Relaxed structures: Ba4Mg5La

One point defect at a time was put into Ba4Mg5La: Ba vacancy (8-fold site); Ba-on-La antisite; H interstitial. The perfect cell has 40 atoms. Its lattice was held, and the atoms relaxed.

Ba4Mg5La (P4/mmm), relaxed in PBEsol:
{"group": "P4/mmm", "cell": {"a": 4.184, "c": 21.215}, "sites": [["Ba", "2g", 0, 0, 0.1879], ["Ba", "2g", 0, 0, 0.3961], ["La", "1a", 0, 0, 0], ["Mg", "1d", 0.5, 0.5, 0.5], ["Mg", "2h", 0.5, 0.5, 0.0816], ["Mg", "2h", 0.5, 0.5, 0.2924]]}

A neutral Ba vacancy (8-fold site) in Ba4Mg5La (P4/mmm), 40-atom cell, relaxed in r2SCAN:
{"group": "I4mm", "cell": {"a": 8.558, "c": 43.297}, "sites": [["Ba", "2a", 0, 0, 0.0898], ["Ba", "2a", 0, 0, 0.3094], ["Ba", "2a", 0, 0, 0.404], ["Ba", "2a", 0, 0, 0.6003], ["Ba", "2a", 0, 0, 0.6951], ["Ba", "2a", 0, 0, 0.7867], ["Ba", "2a", 0, 0, 0.9122], ["Ba", "4b", 0, 0.5, 0.0979], ["Ba", "4b", 0, 0.5, 0.1978], ["Ba", "4b", 0, 0.5, 0.2976], ["Ba", "4b", 0, 0.5, 0.4058], ["La", "2a", 0, 0, 0.0011], ["La", "2a", 0, 0, 0.5009], ["La", "4b", 0, 0.5, 0.0011], ["Mg", "8c", 0.1928, 0.1928, 0.2415], ["Mg", "8c", 0.1942, 0.1942, 0.155], ["Mg", "8c", 0.2148, 0.2148, 0.8514], ["Mg", "8c", 0.2427, 0.2427, 0.5412], ["Mg", "8c", 0.2461, 0.2461, 0.4612]]}

A neutral Ba vacancy (8-fold site) in Ba4Mg5La (P4/mmm), 40-atom cell, relaxed in PBEsol:
{"group": "I4mm", "cell": {"a": 8.368, "c": 42.431}, "sites": [["Ba", "2a", 0, 0, 0.0899], ["Ba", "2a", 0, 0, 0.3088], ["Ba", "2a", 0, 0, 0.4033], ["Ba", "2a", 0, 0, 0.602], ["Ba", "2a", 0, 0, 0.6963], ["Ba", "2a", 0, 0, 0.7878], ["Ba", "2a", 0, 0, 0.9108], ["Ba", "4b", 0, 0.5, 0.0978], ["Ba", "4b", 0, 0.5, 0.1979], ["Ba", "4b", 0, 0.5, 0.2981], ["Ba", "4b", 0, 0.5, 0.4055], ["La", "2a", 0, 0, 0.0012], ["La", "2a", 0, 0, 0.5005], ["La", "4b", 0, 0.5, 0.0009], ["Mg", "8c", 0.2, 0.2, 0.2427], ["Mg", "8c", 0.202, 0.202, 0.1536], ["Mg", "8c", 0.2211, 0.2211, 0.8517], ["Mg", "8c", 0.2418, 0.2418, 0.5422], ["Mg", "8c", 0.2466, 0.2466, 0.4599]]}

A neutral Ba-on-La antisite in Ba4Mg5La (P4/mmm), 40-atom cell, relaxed in r2SCAN:
{"group": "I4/mmm", "cell": {"a": 8.558, "c": 43.297}, "sites": [["Ba", "2a", 0, 0, 0], ["Ba", "4e", 0, 0, 0.0934], ["Ba", "4e", 0, 0, 0.199], ["Ba", "4e", 0, 0, 0.3021], ["Ba", "4e", 0, 0, 0.4029], ["Ba", "8g", 0, 0.5, 0.0945], ["Ba", "8g", 0, 0.5, 0.1983], ["La", "2b", 0, 0, 0.5], ["La", "4c", 0, 0.5, 0], ["Mg", "8f", 0.25, 0.25, 0.25], ["Mg", "16m", 0.2376, 0.2376, 0.4582], ["Mg", "16m", 0.2453, 0.2453, 0.1469]]}

A neutral Ba-on-La antisite in Ba4Mg5La (P4/mmm), 40-atom cell, relaxed in PBEsol:
{"group": "I4/mmm", "cell": {"a": 8.368, "c": 42.431}, "sites": [["Ba", "2a", 0, 0, 0], ["Ba", "4e", 0, 0, 0.0935], ["Ba", "4e", 0, 0, 0.199], ["Ba", "4e", 0, 0, 0.3022], ["Ba", "4e", 0, 0, 0.4027], ["Ba", "8g", 0, 0.5, 0.0948], ["Ba", "8g", 0, 0.5, 0.1983], ["La", "2b", 0, 0, 0.5], ["La", "4c", 0, 0.5, 0], ["Mg", "8f", 0.25, 0.25, 0.25], ["Mg", "16m", 0.2392, 0.2392, 0.4575], ["Mg", "16m", 0.2456, 0.2456, 0.1469]]}

A neutral H interstitial in Ba4Mg5La (P4/mmm), 40-atom cell, relaxed in r2SCAN:
41
Lattice="0 8.5584 0 -8.5584 0 0 4.2792 4.2792 21.6486" pbc="T T T"
La -8.554 4.254 0.005
La -4.283 4.254 0.005
La -8.555 8.54 0.006
La -4.282 8.54 0.006
Mg -6.419 2.118 1.721
Mg -2.14 2.12 1.735
Mg -6.419 6.396 1.735
Mg -2.14 6.394 1.751
Ba -4.334 4.203 4.046
Ba 0.055 4.203 4.046
Ba -4.333 8.59 4.04
Ba 0.054 8.59 4.04
H -6.419 2.115 4.154
Mg -6.419 2.108 6.28
Mg -2.14 2.11 6.301
Mg -6.419 6.406 6.301
Mg -2.14 6.405 6.289
Ba -4.282 4.254 8.551
Ba 0.003 4.254 8.551
Ba -4.282 8.539 8.565
Ba 0.002 8.539 8.565
Mg -6.419 6.384 10.816
Mg -2.14 6.383 10.794
Mg -2.14 10.689 10.816
Mg 2.14 10.689 10.881
Ba -4.273 4.264 13.086
Ba -0.006 4.264 13.086
Ba -4.273 8.53 13.07
Ba -0.006 8.53 13.07
Mg -2.14 6.405 15.343
Mg 2.14 6.406 15.325
Mg -2.14 10.668 15.325
Mg 2.14 10.667 15.283
Ba -4.283 4.254 17.6
Ba 0.004 4.254 17.6
Ba -4.283 8.54 17.606
Ba 0.003 8.54 17.606
Mg -2.14 6.395 19.916
Mg 2.14 6.396 19.931
Mg -2.14 10.678 19.931
Mg 2.14 10.677 19.964

A neutral H interstitial in Ba4Mg5La (P4/mmm), 40-atom cell, relaxed in PBEsol:
41
Lattice="0 8.3685 0 -8.3685 0 0 4.1842 4.1842 21.2153" pbc="T T T"
La -4.182 4.166 0.004
La -0.003 4.166 0.004
La -4.18 8.344 0.007
La -0.004 8.344 0.007
Mg -6.276 2.074 1.711
Mg -2.092 2.075 1.746
Mg -6.276 6.252 1.746
Mg -2.092 6.25 1.773
H -6.276 2.068 4.023
Ba -4.25 4.097 3.991
Ba 0.066 4.097 3.991
Ba -4.249 8.412 3.979
Ba 0.065 8.412 3.979
Mg -6.276 2.055 6.215
Mg -2.092 2.056 6.183
Mg -6.276 6.269 6.183
Mg -2.092 6.269 6.16
Ba -4.182 4.165 8.379
Ba -0.002 4.165 8.379
Ba -4.182 8.345 8.406
Ba -0.002 8.345 8.406
Mg -2.092 2.091 10.601
Mg -6.276 6.236 10.601
Mg -2.092 6.234 10.596
Mg 2.092 10.458 10.62
Ba -4.183 4.164 12.826
Ba -0.001 4.164 12.826
Ba -4.183 8.346 12.799
Ba -0.001 8.346 12.799
Mg -2.092 6.268 15.016
Mg 2.092 6.268 15.014
Mg -2.092 10.427 15.014
Mg 2.092 10.426 15
Ba -4.183 4.164 17.225
Ba -0.001 4.164 17.225
Ba -4.183 8.346 17.235
Ba -0.002 8.346 17.235
Mg -2.092 6.251 19.491
Mg 2.092 6.253 19.486
Mg -2.092 10.443 19.486
Mg 2.092 10.441 19.496
